Relaxed structures: VNi7

In VNi7, every Ni atom was replaced by Cu, Ru or Pd. Each began in the structure of VNi7, and the atoms and the lattice relaxed within its symmetry.

VNi7 (Fm-3m), spin-polarized, relaxed in r2SCAN (doubtful):
{"group": "Fm-3m", "cell": {"a": 7.0}, "sites": [["Ni", "4b", 0, 0, 0.5], ["Ni", "24d", 0, 0.25, 0.25], ["V", "4a", 0, 0, 0]]}

VNi7 (Fm-3m), spin-polarized, relaxed in HSE06 (doubtful):
{"group": "Fm-3m", "cell": {"a": 7.157}, "sites": [["Ni", "4b", 0, 0, 0.5], ["Ni", "24d", 0, 0.25, 0.25], ["V", "4a", 0, 0, 0]]}

VNi7 (Fm-3m), spin-polarized, relaxed in HISS (doubtful):
{"group": "Fm-3m", "cell": {"a": 7.377}, "sites": [["Ni", "4b", 0, 0, 0.5], ["Ni", "24d", 0, 0.25, 0.25], ["V", "4a", 0, 0, 0]]}

VCu7 (Fm-3m), spin-polarized, relaxed in PBEsol:
{"group": "Fm-3m", "cell": {"a": 7.227}, "sites": [["Cu", "4b", 0, 0, 0.5], ["Cu", "24d", 0, 0.25, 0.25], ["V", "4a", 0, 0, 0]]}

VCu7 (Fm-3m), spin-polarized, relaxed in HSE06:
{"group": "Fm-3m", "cell": {"a": 7.388}, "sites": [["Cu", "4b", 0, 0, 0.5], ["Cu", "24d", 0, 0.25, 0.25], ["V", "4a", 0, 0, 0]]}

VCu7 (Fm-3m), spin-polarized, relaxed in HISS:
{"group": "Fm-3m", "cell": {"a": 7.403}, "sites": [["Cu", "4b", 0, 0, 0.5], ["Cu", "24d", 0, 0.25, 0.25], ["V", "4a", 0, 0, 0]]}

VRu7 (Fm-3m), relaxed in PBEsol:
{"group": "Fm-3m", "cell": {"a": 7.527}, "sites": [["Ru", "4b", 0, 0, 0.5], ["Ru", "24d", 0, 0.25, 0.25], ["V", "4a", 0, 0, 0]]}

VRu7 (Fm-3m), relaxed in HSE06:
{"group": "Fm-3m", "cell": {"a": 7.509}, "sites": [["Ru", "4b", 0, 0, 0.5], ["Ru", "24d", 0, 0.25, 0.25], ["V", "4a", 0, 0, 0]]}

VRu7 (Fm-3m), relaxed in HISS:
{"group": "Fm-3m", "cell": {"a": 7.477}, "sites": [["Ru", "4b", 0, 0, 0.5], ["Ru", "24d", 0, 0.25, 0.25], ["V", "4a", 0, 0, 0]]}

VPd7 (Fm-3m), spin-polarized, relaxed in PBEsol:
{"group": "Fm-3m", "cell": {"a": 7.717}, "sites": [["Pd", "4b", 0, 0, 0.5], ["Pd", "24d", 0, 0.25, 0.25], ["V", "4a", 0, 0, 0]]}

VPd7 (Fm-3m), spin-polarized, relaxed in HSE06:
{"group": "Fm-3m", "cell": {"a": 7.832}, "sites": [["Pd", "4b", 0, 0, 0.5], ["Pd", "24d", 0, 0.25, 0.25], ["V", "4a", 0, 0, 0]]}

VPd7 (Fm-3m), spin-polarized, relaxed in HISS:
{"group": "Fm-3m", "cell": {"a": 7.869}, "sites": [["Pd", "4b", 0, 0, 0.5], ["Pd", "24d", 0, 0.25, 0.25], ["V", "4a", 0, 0, 0]]}

VRu7 (Fm-3m), held on the lattice of VNi7, relaxed in r2SCAN:
{"group": "Fm-3m", "cell": {"a": 7.0}, "sites": [["Ru", "4b", 0, 0, 0.5], ["Ru", "24d", 0, 0.25, 0.25], ["V", "4a", 0, 0, 0]]}

VRu7 (Fm-3m), held on the lattice of VNi7, relaxed in PBEsol:
{"group": "Fm-3m", "cell": {"a": 6.967}, "sites": [["Ru", "4b", 0, 0, 0.5], ["Ru", "24d", 0, 0.25, 0.25], ["V", "4a", 0, 0, 0]]}

VRu7 (Fm-3m), held on the lattice of VNi7, relaxed in HSE06:
{"group": "Fm-3m", "cell": {"a": 7.177}, "sites": [["Ru", "4b", 0, 0, 0.5], ["Ru", "24d", 0, 0.25, 0.25], ["V", "4a", 0, 0, 0]]}

VRu7 (Fm-3m), held on the lattice of VNi7, relaxed in HISS:
{"group": "Fm-3m", "cell": {"a": 7.209}, "sites": [["Ru", "4b", 0, 0, 0.5], ["Ru", "24d", 0, 0.25, 0.25], ["V", "4a", 0, 0, 0]]}
